Relaxed structures: Ti5CN4

One point defect at a time was put into Ti5CN4: N-on-C antisite; N vacancy (site 2 of 2). The perfect cell has 40 atoms. Its lattice was held, and the atoms relaxed.

A neutral N-on-C antisite in Ti5CN4 (R-3m), 40-atom cell, relaxed in PBEsol (VASP):
{"group": "R-3m", "cell": {"a": 5.972, "c": 36.616}, "sites": [["C", "9e", 0, 0.5, 0], ["N", "3a", 0, 0, 0], ["N", "6c", 0, 0, 0.1999], ["N", "6c", 0, 0, 0.4005], ["N", "18h", 0.0001, 0.5001, 0.8002], ["N", "18h", 0.0007, 0.5004, 0.5992], ["Ti", "3b", 0, 0, 0.5], ["Ti", "6c", 0, 0, 0.1005], ["Ti", "6c", 0, 0, 0.2998], ["Ti", "9d", 0, 0.5, 0.5], ["Ti", "18h", 0.0007, 0.5004, 0.1004], ["Ti", "18h", 0.0014, 0.5007, 0.3001]]}

A neutral N vacancy (site 2 of 2) in Ti5CN4 (R-3m), 40-atom cell, relaxed in PBEsol (VASP):
{"group": "R3m", "cell": {"a": 5.972, "c": 36.616}, "sites": [["C", "3a", 0, 0, 0.5], ["C", "9b", 0.0004, 0.5002, 0.5], ["N", "3a", 0, 0, 0.0988], ["N", "3a", 0, 0, 0.3005], ["N", "3a", 0, 0, 0.901], ["N", "9b", 0.0001, 0.5, 0.6998], ["N", "9b", 0.0018, 0.5009, 0.3005], ["N", "9b", 0.1669, 0.3338, 0.2343], ["N", "9b", 0.1674, 0.3349, 0.432], ["Ti", "3a", 0, 0, 0.0003], ["Ti", "3a", 0, 0, 0.2001], ["Ti", "3a", 0, 0, 0.3991], ["Ti", "3a", 0, 0, 0.6006], ["Ti", "3a", 0, 0, 0.7999], ["Ti", "9b", 0.0001, 0.5001, 0.1998], ["Ti", "9b", 0.0013, 0.5007, 0.6009], ["Ti", "9b", 0.0106, 0.5053, 0.9989], ["Ti", "9b", 0.1671, 0.3342, 0.1331], ["Ti", "9b", 0.172, 0.3441, 0.7338]]}
